Relaxed structures: AgCuNiSn

Films of AgCuNiSn with (100) faces were cut to different thicknesses. Each has the bulk's composition, and bare surfaces. Indices refer to the conventional cell of the ordered crystal (Pmn21). The in-plane lattice was held at the bulk's, and all atoms relaxed.

The (100) surface of AgCuNiSn (Pmn21), 4.3 Å film, relaxed in PBEsol (VASP):
8
Lattice="5.0038 0 0 0 5.4631 0 0 0 15.1679" pbc="T T F"
Sn 1.704 2.652 6.341
Ag 4.239 4.153 6.401
Cu 1.737 0.029 6.555
Ni 4.038 1.361 6.774
Ni 0.966 4.092 8.393
Cu 3.266 2.761 8.613
Ag 0.765 1.421 8.767
Sn 3.3 5.384 8.827

The (100) surface of AgCuNiSn (Pmn21), 6.5 Å film, relaxed in PBEsol (VASP):
12
Lattice="5.0038 0 0 0 5.4631 0 0 0 17.3358" pbc="T T F"
Sn 1.754 2.689 6.321
Ag 4.315 4.096 6.429
Cu 1.621 0.011 6.552
Ni 4.014 1.351 6.662
Ag 0.725 1.46 8.668
Cu 3.313 2.755 8.668
Ni 0.98 4.112 8.668
Sn 3.286 5.426 8.668
Ni 4.014 1.351 10.674
Cu 1.621 0.011 10.783
Ag 4.315 4.096 10.907
Sn 1.754 2.689 11.015

The (100) surface of AgCuNiSn (Pmn21), 8.7 Å film, relaxed in PBEsol (VASP):
16
Lattice="5.0038 0 0 0 5.4631 0 0 0 19.5036" pbc="T T F"
Sn 1.728 2.669 6.342
Ag 4.296 4.123 6.43
Cu 1.638 5.457 6.545
Ni 3.989 1.381 6.665
Ni 1 4.057 8.623
Sn 3.233 0.01 8.688
Ag 0.665 1.367 8.68
Cu 3.393 2.788 8.656
Cu 1.611 0.056 10.848
Sn 1.771 2.741 10.816
Ag 4.339 4.099 10.824
Ni 4.004 1.326 10.88
Ni 1.015 4.112 12.838
Cu 3.365 2.726 12.958
Ag 0.708 1.392 13.074
Sn 3.275 5.401 13.162
